Relaxed structures: Cd2ZnTe3

Biaxial strain was applied to Cd2ZnTe3 in the (0001) plane. Positive strain is tensile. Indices refer to the conventional cell of the ordered crystal (P3m1). On the cubic axes of the simpler crystal in which Zn and Cd aren't told apart, (0001) is of the type {111}. The atoms and the rest of the lattice relaxed, so that the only stress is the imposed one.

Cd2ZnTe3 (P3m1), relaxed in HSE06 (our DFT code):
{"group": "P3m1", "cell": {"a": 4.537, "c": 11.172}, "sites": [["Cd", "1a", 0, 0, 0.9956], ["Cd", "1c", "2/3", "1/3", 0.341], ["Te", "1a", 0, 0, 0.2487], ["Te", "1b", "1/3", "2/3", 0.9041], ["Te", "1c", "2/3", "1/3", 0.5948], ["Zn", "1b", "1/3", "2/3", 0.6658]]}

Cd2ZnTe3 (P3m1), relaxed in AM05 (VASP):
{"group": "P3m1", "cell": {"a": 4.508, "c": 11.093}, "sites": [["Cd", "1a", 0, 0, 0.9954], ["Cd", "1c", "2/3", "1/3", 0.3414], ["Te", "1a", 0, 0, 0.2487], ["Te", "1b", "1/3", "2/3", 0.9035], ["Te", "1c", "2/3", "1/3", 0.5954], ["Zn", "1b", "1/3", "2/3", 0.6656]]}

Cd2ZnTe3 (P3m1), -0.5% biaxial strain in the (0001) plane, relaxed in HSE06 (our DFT code):
{"group": "P3m1", "cell": {"a": 4.514, "c": 11.212}, "sites": [["Cd", "1a", 0, 0, 0.9961], ["Cd", "1c", "2/3", "1/3", 0.3417], ["Te", "1a", 0, 0, 0.2482], ["Te", "1b", "1/3", "2/3", 0.9034], ["Te", "1c", "2/3", "1/3", 0.5944], ["Zn", "1b", "1/3", "2/3", 0.6661]]}

Cd2ZnTe3 (P3m1), -0.5% biaxial strain in the (0001) plane, relaxed in PBEsol (our DFT code):
{"group": "P3m1", "cell": {"a": 4.46, "c": 11.083}, "sites": [["Cd", "1a", 0, 0, 0.9962], ["Cd", "1c", "2/3", "1/3", 0.3425], ["Te", "1a", 0, 0, 0.2481], ["Te", "1b", "1/3", "2/3", 0.9026], ["Te", "1c", "2/3", "1/3", 0.5951], ["Zn", "1b", "1/3", "2/3", 0.6655]]}

Cd2ZnTe3 (P3m1), -0.5% biaxial strain in the (0001) plane, relaxed in r2SCAN (our DFT code):
{"group": "P3m1", "cell": {"a": 4.502, "c": 11.198}, "sites": [["Cd", "1a", 0, 0, 0.996], ["Cd", "1c", "2/3", "1/3", 0.3425], ["Te", "1a", 0, 0, 0.248], ["Te", "1b", "1/3", "2/3", 0.9023], ["Te", "1c", "2/3", "1/3", 0.5952], ["Zn", "1b", "1/3", "2/3", 0.666]]}

Cd2ZnTe3 (P3m1), -0.5% biaxial strain in the (0001) plane, relaxed in AM05 (VASP):
{"group": "P3m1", "cell": {"a": 4.485, "c": 11.133}, "sites": [["Cd", "1a", 0, 0, 0.996], ["Cd", "1c", "2/3", "1/3", 0.3421], ["Te", "1a", 0, 0, 0.2482], ["Te", "1b", "1/3", "2/3", 0.9028], ["Te", "1c", "2/3", "1/3", 0.595], ["Zn", "1b", "1/3", "2/3", 0.6658]]}

Cd2ZnTe3 (P3m1), +0.5% biaxial strain in the (0001) plane, relaxed in HSE06 (our DFT code):
{"group": "P3m1", "cell": {"a": 4.56, "c": 11.133}, "sites": [["Cd", "1a", 0, 0, 0.995], ["Cd", "1c", "2/3", "1/3", 0.3404], ["Te", "1a", 0, 0, 0.2492], ["Te", "1b", "1/3", "2/3", 0.9047], ["Te", "1c", "2/3", "1/3", 0.5952], ["Zn", "1b", "1/3", "2/3", 0.6655]]}

Cd2ZnTe3 (P3m1), +0.5% biaxial strain in the (0001) plane, relaxed in PBEsol (our DFT code):
{"group": "P3m1", "cell": {"a": 4.505, "c": 11.0}, "sites": [["Cd", "1a", 0, 0, 0.995], ["Cd", "1c", "2/3", "1/3", 0.341], ["Te", "1a", 0, 0, 0.2492], ["Te", "1b", "1/3", "2/3", 0.9039], ["Te", "1c", "2/3", "1/3", 0.596], ["Zn", "1b", "1/3", "2/3", 0.6649]]}

Cd2ZnTe3 (P3m1), +0.5% biaxial strain in the (0001) plane, relaxed in r2SCAN (our DFT code):
{"group": "P3m1", "cell": {"a": 4.548, "c": 11.117}, "sites": [["Cd", "1a", 0, 0, 0.9948], ["Cd", "1c", "2/3", "1/3", 0.3411], ["Te", "1a", 0, 0, 0.249], ["Te", "1b", "1/3", "2/3", 0.9037], ["Te", "1c", "2/3", "1/3", 0.5959], ["Zn", "1b", "1/3", "2/3", 0.6655]]}

Cd2ZnTe3 (P3m1), +0.5% biaxial strain in the (0001) plane, relaxed in AM05 (VASP):
{"group": "P3m1", "cell": {"a": 4.53, "c": 11.056}, "sites": [["Cd", "1a", 0, 0, 0.9949], ["Cd", "1c", "2/3", "1/3", 0.3407], ["Te", "1a", 0, 0, 0.2492], ["Te", "1b", "1/3", "2/3", 0.9041], ["Te", "1c", "2/3", "1/3", 0.5958], ["Zn", "1b", "1/3", "2/3", 0.6654]]}

Cd2ZnTe3 (P3m1), +1% biaxial strain in the (0001) plane, relaxed in HSE06 (our DFT code):
{"group": "P3m1", "cell": {"a": 4.583, "c": 11.094}, "sites": [["Cd", "1a", 0, 0, 0.9944], ["Cd", "1c", "2/3", "1/3", 0.3397], ["Te", "1a", 0, 0, 0.2497], ["Te", "1b", "1/3", "2/3", 0.9053], ["Te", "1c", "2/3", "1/3", 0.5955], ["Zn", "1b", "1/3", "2/3", 0.6653]]}

Cd2ZnTe3 (P3m1), +1% biaxial strain in the (0001) plane, relaxed in PBEsol (our DFT code):
{"group": "P3m1", "cell": {"a": 4.528, "c": 10.958}, "sites": [["Cd", "1a", 0, 0, 0.9944], ["Cd", "1c", "2/3", "1/3", 0.3403], ["Te", "1a", 0, 0, 0.2498], ["Te", "1b", "1/3", "2/3", 0.9046], ["Te", "1c", "2/3", "1/3", 0.5964], ["Zn", "1b", "1/3", "2/3", 0.6646]]}

Cd2ZnTe3 (P3m1), +1% biaxial strain in the (0001) plane, relaxed in r2SCAN (our DFT code):
{"group": "P3m1", "cell": {"a": 4.57, "c": 11.077}, "sites": [["Cd", "1a", 0, 0, 0.9943], ["Cd", "1c", "2/3", "1/3", 0.3404], ["Te", "1a", 0, 0, 0.2495], ["Te", "1b", "1/3", "2/3", 0.9043], ["Te", "1c", "2/3", "1/3", 0.5963], ["Zn", "1b", "1/3", "2/3", 0.6652]]}

Cd2ZnTe3 (P3m1), +1% biaxial strain in the (0001) plane, relaxed in AM05 (VASP):
{"group": "P3m1", "cell": {"a": 4.553, "c": 11.018}, "sites": [["Cd", "1a", 0, 0, 0.9943], ["Cd", "1c", "2/3", "1/3", 0.34], ["Te", "1a", 0, 0, 0.2497], ["Te", "1b", "1/3", "2/3", 0.9048], ["Te", "1c", "2/3", "1/3", 0.5961], ["Zn", "1b", "1/3", "2/3", 0.6651]]}

Cd2ZnTe3 (P3m1), +1% biaxial strain in the (0001) plane, other dimensions held, relaxed in HSE06 (our DFT code):
{"group": "P3m1", "cell": {"a": 4.583, "c": 11.172}, "sites": [["Cd", "1a", 0, 0, 0.9949], ["Cd", "1c", "2/3", "1/3", 0.3401], ["Te", "1a", 0, 0, 0.2493], ["Te", "1b", "1/3", "2/3", 0.9049], ["Te", "1c", "2/3", "1/3", 0.5951], ["Zn", "1b", "1/3", "2/3", 0.6657]]}

Cd2ZnTe3 (P3m1), +1% biaxial strain in the (0001) plane, other dimensions held, relaxed in PBEsol (our DFT code):
{"group": "P3m1", "cell": {"a": 4.528, "c": 11.041}, "sites": [["Cd", "1a", 0, 0, 0.9949], ["Cd", "1c", "2/3", "1/3", 0.3407], ["Te", "1a", 0, 0, 0.2493], ["Te", "1b", "1/3", "2/3", 0.9042], ["Te", "1c", "2/3", "1/3", 0.5958], ["Zn", "1b", "1/3", "2/3", 0.6652]]}

Cd2ZnTe3 (P3m1), +1% biaxial strain in the (0001) plane, other dimensions held, relaxed in r2SCAN (our DFT code):
{"group": "P3m1", "cell": {"a": 4.57, "c": 11.157}, "sites": [["Cd", "1a", 0, 0, 0.9947], ["Cd", "1c", "2/3", "1/3", 0.3408], ["Te", "1a", 0, 0, 0.2491], ["Te", "1b", "1/3", "2/3", 0.9039], ["Te", "1c", "2/3", "1/3", 0.5958], ["Zn", "1b", "1/3", "2/3", 0.6657]]}

Cd2ZnTe3 (P3m1), +1% biaxial strain in the (0001) plane, other dimensions held, relaxed in AM05 (VASP):
{"group": "P3m1", "cell": {"a": 4.553, "c": 11.093}, "sites": [["Cd", "1a", 0, 0, 0.9947], ["Cd", "1c", "2/3", "1/3", 0.3404], ["Te", "1a", 0, 0, 0.2493], ["Te", "1b", "1/3", "2/3", 0.9044], ["Te", "1c", "2/3", "1/3", 0.5957], ["Zn", "1b", "1/3", "2/3", 0.6656]]}
